NdV4Si12 (Im-3)

The starting structure is that of LaFe4P12 (Im-3), with La replaced by Nd, Fe replaced by V, and P replaced by Si.

Method
VASP relaxed the atoms and the lattice in PBE, with PBE PAW potentials (Si, V_pv, Nd_3), a 520 eV cutoff, Gaussian smearing of 0.1 eV and 5×5×5 k-points along the computed cell's own vectors. The spins are collinear and spin–orbit coupling is left out, so no moment has an orbital part. An atom's moment is the part within a sphere round it, so the atoms' moments needn't add up to the cell's. In a test, such moments on V to Ni lay typically 0.2 to 0.4 μB from measured ordered moments. In a test, a search of spin orders like the one below ended with antiparallel spins for three in four known antiferromagnets, and with parallel ones for seven in eight ferromagnets.

Computing times, on virtual CPUs of a shared server
Method | k-points | Work | Runs | Total CPU time
PBE (VASP) | 5×5×5 | 1 cell of 17 atoms, relaxed | 5 | 5.4 h
A total includes any relaxation, mostly from another method's geometry, and further runs for band edges, spin states, other properties or references, whose cells and meshes can differ.

A machine-learned potential finds that the relaxed structure, once disturbed, distorts and gains about 440 meV per atom or more. The 4f electrons of Nd are frozen in the core, as in Nd³⁺, so no computed moment includes theirs. By Hund's rules the free ion has 3.27 μB, from spin and orbit together, and a crystal's field can lower that. The PBE formation energy is against the pure elements, each relaxed by the same method, and has no fitted corrections. In a test on known compounds, such values lay typically 0.05 eV per atom from measured enthalpies, and over 0.18 in one case of ten.

Structure
The crystal is cubic (Im-3). Its 17-atom cell in extended XYZ format, in Å:
17
Lattice="-4.2423 4.2423 4.2423 4.2423 -4.2423 4.2423 4.2423 4.2423 -4.2423" pbc="T T T"
Si 2.975 4.242 1.207
Si 5.449 1.268 0
Si 1.268 0 5.449
Si 3.035 1.268 0
Si 1.207 2.975 4.242
Si -1.207 2.975 4.242
Si 4.242 -1.207 2.975
Si 0 5.449 1.268
Si 1.268 0 3.035
Si 0 3.035 1.268
Si 4.242 1.207 2.975
Si 2.975 4.242 -1.207
V 2.121 2.121 -2.121
V 2.121 2.121 2.121
V 2.121 -2.121 2.121
V -2.121 2.121 2.121
Nd 0 0 0

Spin moments in μB, without the 4f electrons of Nd, in the same order of atoms:
PBE: 0.00 0.00 0.00 0.00 0.00 0.00 0.00 0.00 0.00 0.00 0.00 0.00 0.58 0.58 0.58 0.58 0.00

Results
Property | Method and value
Net spin moment of the 17-atom cell, without the 4f electrons of Nd | PBE gives 2.81 μB
Formation energy | PBE gives 0.361 eV/atom
Volume | PBE gives 17.96 Å³ per atom

In PBE the state given has parallel spins, and no gap or one of under 0.1 eV. Its spins started with sizes of 2.5 μB on V. The crystal was first relaxed from a start with parallel spins, and two other patterns of signs were then tried at that geometry. The first state is the one given. The nearest other had antiparallel spins that cancel, and lay 5 meV per atom of V above it. So small a difference leaves the true order open. The relaxation kept the symmetry of the atoms and their starting spins. Any distortions of under 0.02 Å were then averaged out.

As the formation energy is positive, the crystal is unstable against its elements in this method.